Relaxed structures: AsPO2F6

Hydrostatic pressure was applied to AsPO2F6. The atoms and the lattice relaxed at each pressure.

AsPO2F6 (P-1), at 2 GPa, relaxed in r2SCAN+D3(BJ):
{"group": "P-1", "cell": {"a": 5.218, "b": 6.714, "c": 6.905, "alpha": 87.18, "beta": 83.88, "gamma": 76.49}, "sites": [["As", "2i", 0.094, 0.2487, 0.2342], ["F", "2i", 0.1024, 0.7963, 0.5637], ["F", "2i", 0.1569, 0.7399, 0.9136], ["F", "2i", 0.2193, 0.9951, 0.1876], ["F", "2i", 0.2671, 0.1152, 0.7335], ["F", "2i", 0.3482, 0.2621, 0.3649], ["F", "2i", 0.4829, 0.6242, 0.3001], ["O", "2i", 0.0278, 0.4684, 0.7316], ["O", "2i", 0.3051, 0.3157, 0.0159], ["P", "2i", 0.2695, 0.3246, 0.8018]]}

AsPO2F6 (P-1), at 2 GPa, relaxed in rVV10:
{"group": "P-1", "cell": {"a": 5.249, "b": 6.779, "c": 6.999, "alpha": 86.95, "beta": 83.71, "gamma": 76.86}, "sites": [["As", "2i", 0.0936, 0.2456, 0.2345], ["F", "2i", 0.1053, 0.7994, 0.5604], ["F", "2i", 0.1624, 0.74, 0.9137], ["F", "2i", 0.2179, 0.9899, 0.186], ["F", "2i", 0.269, 0.114, 0.7312], ["F", "2i", 0.3541, 0.2588, 0.3639], ["F", "2i", 0.4808, 0.6214, 0.3044], ["O", "2i", 0.0252, 0.4664, 0.7297], ["O", "2i", 0.3104, 0.3158, 0.0131], ["P", "2i", 0.27, 0.3251, 0.7999]]}

AsPO2F6 (P-1), at 2 GPa, relaxed in HSE06+D3(BJ):
{"group": "P-1", "cell": {"a": 5.248, "b": 6.793, "c": 6.968, "alpha": 87.54, "beta": 83.61, "gamma": 76.29}, "sites": [["As", "2i", 0.0926, 0.2505, 0.231], ["F", "2i", 0.1013, 0.7931, 0.5685], ["F", "2i", 0.1554, 0.7398, 0.9138], ["F", "2i", 0.2193, 0.0005, 0.1852], ["F", "2i", 0.265, 0.1208, 0.7309], ["F", "2i", 0.344, 0.2662, 0.3587], ["F", "2i", 0.483, 0.627, 0.2974], ["O", "2i", 0.0311, 0.471, 0.7347], ["O", "2i", 0.3007, 0.315, 0.0142], ["P", "2i", 0.269, 0.3257, 0.8022]]}

AsPO2F6 (P-1), at 4 GPa, relaxed in r2SCAN+D3(BJ):
{"group": "P-1", "cell": {"a": 5.122, "b": 6.575, "c": 6.801, "alpha": 86.94, "beta": 84.08, "gamma": 76.89}, "sites": [["As", "2i", 0.0945, 0.2464, 0.237], ["F", "2i", 0.1056, 0.8001, 0.5586], ["F", "2i", 0.162, 0.7392, 0.9131], ["F", "2i", 0.2168, 0.9885, 0.1881], ["F", "2i", 0.2725, 0.1085, 0.7337], ["F", "2i", 0.3546, 0.256, 0.3704], ["F", "2i", 0.4788, 0.6196, 0.3029], ["O", "2i", 0.0247, 0.4663, 0.7278], ["O", "2i", 0.3092, 0.3157, 0.0174], ["P", "2i", 0.2723, 0.3233, 0.8002]]}

AsPO2F6 (P-1), at 4 GPa, relaxed in rVV10:
{"group": "P-1", "cell": {"a": 5.161, "b": 6.639, "c": 6.891, "alpha": 86.73, "beta": 83.99, "gamma": 77.2}, "sites": [["As", "2i", 0.0937, 0.2438, 0.2376], ["F", "2i", 0.1093, 0.8023, 0.5555], ["F", "2i", 0.167, 0.739, 0.9136], ["F", "2i", 0.2149, 0.9837, 0.1868], ["F", "2i", 0.275, 0.107, 0.7323], ["F", "2i", 0.359, 0.2531, 0.3704], ["F", "2i", 0.4771, 0.6169, 0.3061], ["O", "2i", 0.0226, 0.4639, 0.7262], ["O", "2i", 0.3142, 0.3158, 0.0156], ["P", "2i", 0.2728, 0.3237, 0.7991]]}

AsPO2F6 (P-1), at 4 GPa, relaxed in HSE06+D3(BJ):
{"group": "P-1", "cell": {"a": 5.142, "b": 6.634, "c": 6.848, "alpha": 87.24, "beta": 83.85, "gamma": 76.72}, "sites": [["As", "2i", 0.0935, 0.2479, 0.2344], ["F", "2i", 0.1042, 0.7978, 0.5626], ["F", "2i", 0.1606, 0.7393, 0.9131], ["F", "2i", 0.2171, 0.993, 0.1863], ["F", "2i", 0.2707, 0.1133, 0.7312], ["F", "2i", 0.3513, 0.2595, 0.3652], ["F", "2i", 0.4787, 0.6221, 0.3009], ["O", "2i", 0.0275, 0.4687, 0.7303], ["O", "2i", 0.3054, 0.3151, 0.0158], ["P", "2i", 0.272, 0.3242, 0.8004]]}

AsPO2F6 (P-1), at 8 GPa, relaxed in r2SCAN+D3(BJ):
{"group": "P-1", "cell": {"a": 5.013, "b": 6.385, "c": 6.66, "alpha": 86.57, "beta": 84.54, "gamma": 77.31}, "sites": [["As", "2i", 0.094, 0.2442, 0.2414], ["F", "2i", 0.1123, 0.8034, 0.5525], ["F", "2i", 0.168, 0.7366, 0.9136], ["F", "2i", 0.2111, 0.9802, 0.1894], ["F", "2i", 0.2812, 0.0982, 0.7374], ["F", "2i", 0.3598, 0.2478, 0.3804], ["F", "2i", 0.4748, 0.6128, 0.3043], ["O", "2i", 0.0213, 0.4622, 0.7233], ["O", "2i", 0.3146, 0.3157, 0.0216], ["P", "2i", 0.2762, 0.3211, 0.8001]]}

AsPO2F6 (P-1), at 8 GPa, relaxed in rVV10:
{"group": "P-1", "cell": {"a": 5.054, "b": 6.45, "c": 6.743, "alpha": 86.34, "beta": 84.4, "gamma": 77.62}, "sites": [["As", "2i", 0.0937, 0.2418, 0.2418], ["F", "2i", 0.1155, 0.8058, 0.5494], ["F", "2i", 0.1721, 0.7364, 0.9141], ["F", "2i", 0.2102, 0.9759, 0.1874], ["F", "2i", 0.2832, 0.0972, 0.7368], ["F", "2i", 0.3642, 0.2449, 0.3805], ["F", "2i", 0.4733, 0.6102, 0.3076], ["O", "2i", 0.0195, 0.4601, 0.7216], ["O", "2i", 0.3193, 0.3167, 0.02], ["P", "2i", 0.2765, 0.3219, 0.7991]]}

AsPO2F6 (P-1), at 8 GPa, relaxed in HSE06+D3(BJ):
{"group": "P-1", "cell": {"a": 5.022, "b": 6.428, "c": 6.688, "alpha": 86.89, "beta": 84.36, "gamma": 77.22}, "sites": [["As", "2i", 0.093, 0.2457, 0.2394], ["F", "2i", 0.1109, 0.8018, 0.5553], ["F", "2i", 0.1672, 0.7369, 0.9133], ["F", "2i", 0.2115, 0.9841, 0.1882], ["F", "2i", 0.28, 0.1022, 0.7345], ["F", "2i", 0.3571, 0.2513, 0.3762], ["F", "2i", 0.4738, 0.6153, 0.3026], ["O", "2i", 0.024, 0.4643, 0.725], ["O", "2i", 0.311, 0.3154, 0.0203], ["P", "2i", 0.2763, 0.3218, 0.7999]]}
